Crystal record: V5Mo3 (P4/mmm)

This crystal was built from Ta5Mo3 (P4/mmm) by replacing Ta by V.

Method
Structure relaxed by r2SCAN in a DFT program. Relaxed separately: the hybrid HSE06, PBEsol and the hybrid HSEsol+SOC.

Computing times, on virtual CPUs of a shared AMD EPYC server
Method | k-points | One run
r2SCAN | 11×11×3 | 32 s on 1 CPU
PBEsol | 11×11×3 | 19 s on 1 CPU
r2SCAN+SOC | 11×11×3 | 94 s on 1 CPU
HSE06 | 9×9×3 | 30 s on 4 CPUs
HSEsol+SOC | 9×9×3 | 1.8 min on 16 CPUs
One run is the wall time to compute the 8-atom cell from scratch, at fixed geometry with those k-points, plus any analysis of its bands, orbitals and charges, which differs between methods.

HSE06 tends to make a metal's bands too wide and its moments too large, so a GGA is often nearer to measurement. HSEsol+SOC tends to make a metal's bands too wide and its moments too large, so a GGA is often nearer to measurement. HSEsol is HSE06's screened hybrid on PBEsol in place of PBE. The density of states is a broadened average over interpolated bands, and can be 20% or more from the value at the Fermi level itself.

Structure
{"space_group": "P4/mmm (No. 123)", "abc_angstrom": [3.043, 3.043, 12.116], "angles": [90, 90, 90], "sites": [["Mo", "1b", 0, 0, 0.5], ["Mo", "2h", 0.5, 0.5, 0.1271], ["V", "1a", 0, 0, 0], ["V", "2g", 0, 0, 0.2503], ["V", "2h", 0.5, 0.5, 0.3759]]}

Stability
At 0 K, PBEsol finds an imaginary vibration in a supercell of 256 atoms, which may only come from too few k-points.

Properties
Formation energy (eV/atom): r2SCAN gives −0.106, HSE06 gives −0.103, PBEsol gives −0.105
Volume per atom (Å³): r2SCAN gives 14.03, HSE06 gives 13.80, PBEsol gives 13.73, HSEsol+SOC gives 13.49
Density of states at E_F (states/eV per atom): r2SCAN gives 1.04, HSE06 gives 0.89, PBEsol gives 1.02, HSEsol+SOC gives 0.83
Highest phonon at Γ (cm⁻¹): HSE06 gives 318, PBEsol gives 304

It has no band gap in r2SCAN, and the states at the Fermi level are mainly V d and Mo d. It has none in HSE06 or HSEsol+SOC either.